Relaxed structures: Y2AuIn8

One point defect at a time was put into Y2AuIn8: In vacancy (site 1 of 3); Y interstitial; C interstitial. The perfect cell has 33 atoms. Its lattice was held, and the atoms relaxed.

Y2AuIn8 (P4/mmm), relaxed in r2SCAN:
{"group": "P4/mmm", "cell": {"a": 4.726, "c": 12.046}, "sites": [["Au", "1a", 0, 0, 0], ["In", "2e", 0, 0.5, 0.5], ["In", "2h", 0.5, 0.5, 0.3113], ["In", "4i", 0, 0.5, 0.131], ["Y", "2g", 0, 0, 0.3151]]}

Y2AuIn8 (P4/mmm), relaxed in PBEsol:
{"group": "P4/mmm", "cell": {"a": 4.692, "c": 11.875}, "sites": [["Au", "1a", 0, 0, 0], ["In", "2e", 0, 0.5, 0.5], ["In", "2h", 0.5, 0.5, 0.313], ["In", "4i", 0, 0.5, 0.1321], ["Y", "2g", 0, 0, 0.3145]]}

Y2AuIn8 (P4/mmm), relaxed in r2SCAN+D3(BJ)-ATM:
{"group": "P4/mmm", "cell": {"a": 4.703, "c": 11.988}, "sites": [["Au", "1a", 0, 0, 0], ["In", "2e", 0, 0.5, 0.5], ["In", "2h", 0.5, 0.5, 0.3114], ["In", "4i", 0, 0.5, 0.1313], ["Y", "2g", 0, 0, 0.3151]]}

A neutral In vacancy (site 1 of 3) in Y2AuIn8 (P4/mmm), 33-atom cell, relaxed in r2SCAN:
{"group": "P2/m", "cell": {"a": 6.683, "b": 12.046, "c": 10.567, "beta": 108.43}, "sites": [["Au", "1c", 0, 0, 0.5], ["Au", "2m", 0.3341, 0, 0.1659], ["In", "1b", 0, 0.5, 0], ["In", "2i", 0, 0.1309, 0], ["In", "2j", 0.5, 0.1336, 0], ["In", "2l", 0.5, 0.3118, 0.5], ["In", "2n", 0.1769, 0.5, 0.3393], ["In", "2n", 0.3356, 0.5, 0.6773], ["In", "4o", 0.1582, 0.1317, 0.3307], ["In", "4o", 0.1756, 0.3184, 0.8382], ["In", "4o", 0.3339, 0.1319, 0.666], ["Y", "2k", 0, 0.3169, 0.5], ["Y", "4o", 0.329, 0.3133, 0.1695]]}

A neutral In vacancy (site 1 of 3) in Y2AuIn8 (P4/mmm), 33-atom cell, relaxed in PBEsol:
{"group": "P2/m", "cell": {"a": 6.635, "b": 11.875, "c": 10.492, "beta": 108.43}, "sites": [["Au", "1c", 0, 0, 0.5], ["Au", "2m", 0.334, 0, 0.1661], ["In", "1b", 0, 0.5, 0], ["In", "2i", 0, 0.1323, 0], ["In", "2j", 0.5, 0.1344, 0], ["In", "2l", 0.5, 0.3132, 0.5], ["In", "2n", 0.1747, 0.5, 0.3383], ["In", "2n", 0.3367, 0.5, 0.6753], ["In", "4o", 0.1576, 0.133, 0.3302], ["In", "4o", 0.177, 0.3206, 0.8388], ["In", "4o", 0.3341, 0.133, 0.666], ["Y", "2k", 0, 0.3164, 0.5], ["Y", "4o", 0.3293, 0.3133, 0.1695]]}

A neutral In vacancy (site 1 of 3) in Y2AuIn8 (P4/mmm), 33-atom cell, relaxed in r2SCAN+D3(BJ)-ATM:
{"group": "P2/m", "cell": {"a": 6.651, "b": 11.988, "c": 10.517, "beta": 108.43}, "sites": [["Au", "1c", 0, 0, 0.5], ["Au", "2m", 0.3317, 0, 0.1659], ["In", "1e", 0.5, 0.5, 0], ["In", "2i", 0, 0.1339, 0], ["In", "2j", 0.5, 0.1313, 0], ["In", "2l", 0.5, 0.3118, 0.5], ["In", "2n", 0.1581, 0.5, 0.3227], ["In", "2n", 0.3377, 0.5, 0.6607], ["In", "4o", 0.1627, 0.3187, 0.8383], ["In", "4o", 0.1679, 0.1322, 0.3339], ["In", "4o", 0.3277, 0.132, 0.6695], ["Y", "2k", 0, 0.3168, 0.5], ["Y", "4o", 0.34, 0.3137, 0.1693]]}

A neutral Y interstitial in Y2AuIn8 (P4/mmm), 33-atom cell, relaxed in r2SCAN:
{"group": "Cmmm", "cell": {"a": 6.683, "b": 20.05, "c": 12.046}, "sites": [["Au", "2a", 0, 0, 0], ["Au", "4i", 0, 0.3313, 0], ["In", "4f", 0.25, 0.25, 0.5], ["In", "4l", 0, 0.5, 0.2993], ["In", "8m", 0.25, 0.25, 0.1332], ["In", "8n", 0, 0.1695, 0.3206], ["In", "8q", 0.248, 0.4202, 0.5], ["In", "16r", 0.2242, 0.0949, 0.1336], ["Y", "2b", 0, 0.5, 0], ["Y", "4k", 0, 0, 0.3116], ["Y", "8n", 0, 0.3349, 0.3194]]}

A neutral Y interstitial in Y2AuIn8 (P4/mmm), 33-atom cell, relaxed in PBEsol:
{"group": "Cmmm", "cell": {"a": 6.635, "b": 19.906, "c": 11.875}, "sites": [["Au", "2a", 0, 0, 0], ["Au", "4i", 0, 0.332, 0], ["In", "4f", 0.25, 0.25, 0.5], ["In", "4l", 0, 0.5, 0.2998], ["In", "8m", 0.25, 0.25, 0.1338], ["In", "8n", 0, 0.1693, 0.322], ["In", "8q", 0.2473, 0.4203, 0.5], ["In", "16r", 0.2246, 0.0945, 0.1345], ["Y", "2b", 0, 0.5, 0], ["Y", "4k", 0, 0, 0.3112], ["Y", "8n", 0, 0.3348, 0.3185]]}

A neutral Y interstitial in Y2AuIn8 (P4/mmm), 33-atom cell, relaxed in r2SCAN+D3(BJ)-ATM:
{"group": "Cmmm", "cell": {"a": 6.651, "b": 19.954, "c": 11.988}, "sites": [["Au", "2a", 0, 0, 0], ["Au", "4i", 0, 0.3313, 0], ["In", "4f", 0.25, 0.25, 0.5], ["In", "4l", 0, 0.5, 0.2991], ["In", "8m", 0.25, 0.25, 0.1335], ["In", "8n", 0, 0.1695, 0.3209], ["In", "8q", 0.2479, 0.4203, 0.5], ["In", "16r", 0.2242, 0.0949, 0.1337], ["Y", "2b", 0, 0.5, 0], ["Y", "4k", 0, 0, 0.3116], ["Y", "8n", 0, 0.335, 0.3194]]}

A neutral C interstitial in Y2AuIn8 (P4/mmm), 33-atom cell, relaxed in r2SCAN:
34
Lattice="4.7257 4.7257 0 -9.4515 4.7257 0 0 0 12.0461" pbc="T T T"
Au -4.785 4.727 0.011
Au -0.08 4.724 0.011
Au 4.656 4.726 0.005
In -0.061 2.36 1.573
In -7.16 4.723 1.57
In 2.295 4.729 1.57
In -4.804 7.091 1.573
In -0.069 7.089 1.585
In -2.432 4.726 1.658
In -2.434 2.32 3.744
In 2.293 2.363 3.747
In -2.431 7.132 3.744
Y -4.807 4.738 3.801
Y -0.058 4.713 3.801
Y 4.656 4.726 3.769
In -2.432 4.726 5.934
In -0.064 2.346 6.011
In 2.321 4.698 5.999
In -7.186 4.754 5.999
In -4.8 7.105 6.011
In -0.069 7.089 5.988
Y -4.813 4.703 8.232
Y -0.052 4.749 8.232
In -2.418 2.323 8.304
In 2.293 2.363 8.305
C -2.432 4.726 8.256
Y 4.656 4.726 8.25
In -2.446 7.129 8.304
In -0.11 2.358 10.475
In 2.301 4.673 10.489
In -7.166 4.778 10.489
In -4.755 7.094 10.475
In -0.069 7.089 10.49
In -2.432 4.726 10.565

A neutral C interstitial in Y2AuIn8 (P4/mmm), 33-atom cell, relaxed in PBEsol:
34
Lattice="4.692 4.692 0 -9.384 4.692 0 0 0 11.8752" pbc="T T T"
Au -4.755 4.692 0.015
Au -0.075 4.692 0.015
Au 4.623 4.692 0.002
In -0.06 2.342 1.563
In -7.111 4.689 1.559
In -2.415 4.692 1.647
In 2.281 4.695 1.559
In -4.77 7.042 1.563
In -0.069 7.038 1.579
In -2.414 2.302 3.711
In 2.277 2.346 3.71
Y -4.776 4.705 3.739
Y -0.054 4.679 3.739
Y 4.623 4.692 3.714
In -2.416 7.082 3.711
In -2.415 4.692 5.837
In -0.064 2.332 5.928
In -7.133 4.72 5.916
In 2.303 4.664 5.916
In -0.069 7.038 5.907
In -4.766 7.052 5.928
Y -4.781 4.672 8.122
C -2.415 4.692 8.138
Y -0.049 4.712 8.122
Y 4.623 4.692 8.14
In -2.402 2.304 8.16
In 2.277 2.346 8.168
In -2.428 7.08 8.16
In -0.104 2.343 10.313
In 2.284 4.645 10.325
In -7.114 4.739 10.325
In -4.726 7.041 10.313
In -0.069 7.038 10.326
In -2.415 4.692 10.418

A neutral C interstitial in Y2AuIn8 (P4/mmm), 33-atom cell, relaxed in r2SCAN+D3(BJ)-ATM:
34
Lattice="4.7033 4.7033 0 -9.4066 4.7033 0 0 0 11.9879" pbc="T T T"
Au -4.764 4.704 0.012
Au -0.078 4.702 0.012
Au 4.634 4.703 0.004
In -0.061 2.349 1.569
In -7.127 4.7 1.565
In 2.285 4.707 1.565
In -4.781 7.058 1.569
In -0.069 7.055 1.581
In -2.421 4.703 1.652
In -2.422 2.31 3.728
In 2.282 2.352 3.731
In -2.42 7.096 3.728
Y -4.785 4.714 3.782
Y -0.057 4.692 3.782
Y 4.634 4.703 3.751
In -2.421 4.703 5.902
In -0.063 2.336 5.982
In -7.153 4.73 5.97
In 2.311 4.677 5.97
In -4.778 7.071 5.982
In -0.069 7.055 5.961
Y -4.796 4.681 8.192
C -2.421 4.703 8.214
Y -0.046 4.725 8.192
Y 4.634 4.703 8.211
In -2.407 2.31 8.263
In 2.282 2.352 8.263
In -2.435 7.097 8.263
In -0.11 2.348 10.422
In 2.29 4.65 10.435
In -7.132 4.757 10.435
In -4.732 7.059 10.422
In -0.069 7.055 10.436
In -2.421 4.703 10.513
